Relaxed structures: V2C

Films of V2C with (10-10) faces were cut to different thicknesses. Each has the bulk's composition, and bare surfaces. The in-plane lattice was held at the bulk's, and all atoms relaxed.

The (10-10) surface of V2C (P-3m1), 5.0 Å film, relaxed in PBEsol (Quantum ESPRESSO):
6
Lattice="2.859 0 0 0 4.4781 0 0 0 17.1394" pbc="T T F"
V 0 1.251 6.776
C 1.43 0.031 7.23
V 0 3.366 8.06
V 1.43 1.113 9.079
C 0 4.447 9.91
V 1.43 3.227 10.363

The (10-10) surface of V2C (P-3m1), 7.5 Å film, relaxed in PBEsol (Quantum ESPRESSO):
9
Lattice="2.859 0 0 0 4.4781 0 0 0 19.623" pbc="T T F"
V 0 1.307 6.789
C 1.43 0.071 7.211
V 0 3.455 8.089
V 1.43 1.18 9.046
C 0 0 9.812
V 1.43 3.298 10.577
V 0 1.023 11.534
C 1.43 4.407 12.412
V 0 3.171 12.834

The (10-10) surface of V2C (P-3m1), 9.9 Å film, relaxed in PBEsol (Quantum ESPRESSO):
12
Lattice="2.859 0 0 0 4.4781 0 0 0 22.1067" pbc="T T F"
V 0 1.353 6.787
C 1.43 0.116 7.212
V 0 3.495 8.086
V 1.43 1.211 9.046
C 0 0.033 9.817
V 1.43 3.352 10.595
V 0 1.126 11.512
C 1.43 4.445 12.29
V 0 3.267 13.061
V 1.43 0.983 14.021
C 0 4.362 14.895
V 1.43 3.125 15.32

The (10-10) surface of V2C (P-3m1), 12.4 Å film, relaxed in PBEsol (Quantum ESPRESSO):
15
Lattice="2.859 0 0 0 4.4781 0 0 0 24.5903" pbc="T T F"
V 0 1.385 6.791
C 1.43 0.145 7.211
V 0 3.524 8.086
V 1.43 1.239 9.045
C 0 0.059 9.817
V 1.43 3.383 10.601
V 0 1.157 11.502
C 1.43 0 12.295
V 0 3.321 13.088
V 1.43 1.095 13.989
C 0 4.419 14.773
V 1.43 3.24 15.545
V 0 0.954 16.504
C 1.43 4.333 17.38
V 0 3.093 17.799
